Crystal record: Cu3Pb (R-3m)

This crystal was built from Cu3Sn (Pmmn) by replacing Sn by Pb, then relaxing it anew from a structure of space group R-3m.

Method
Structure relaxed by r2SCAN in the program VASP. Relaxed separately: the machine-learned potential PET-OMat-S.

Computing times, on virtual CPUs of a shared Intel Xeon server
Method | k-points | One run
r2SCAN (VASP) | 8×8×8 | not given
r2SCAN (GPAW) | 8×8×8 | 15 min on 8 CPUs
MS-B86bl (VASP) | 8×8×8 | not given
PET-OMat-S | n/a | under 1 s on 1 CPU
One run is the wall time to compute the 12-atom cell from scratch, at fixed geometry with those k-points, plus any analysis of its bands, orbitals and charges, which differs between methods.

The density of states is a broadened average over interpolated bands, and can be 20% or more from the value at the Fermi level itself.

Properties
Formation energy (eV/atom): r2SCAN gives 0.148, PET-OMat-S gives 0.125
Volume per atom (Å³): r2SCAN gives 15.47, PET-OMat-S gives 15.91
Bulk modulus (GPa): PET-OMat-S gives 89
Density of states within 0.4 eV of E_F (states/eV per atom): r2SCAN gives 0.29

It has no band gap in r2SCAN, and the states at the Fermi level are mainly Cu d and Cu p. The force field EAM disagrees on the bulk modulus, giving 176 GPa.

Stability
At 0 K, PET-OMat-S finds a vibration that is very soft or unstable. In r2SCAN it is unstable against its elements.

Structure
The crystal is trigonal, R-3m (No. 166, hexagonal axes), with a = 5.099 Å, c = 24.730 Å. Its sites are Cu 3a (0, 0, 0), 6c (0, 0, 0.1672), 18h (0.3336, 0.1668, 0.0840); Pb 3b (0, 0, 1/2), 6c (0, 0, 0.3616).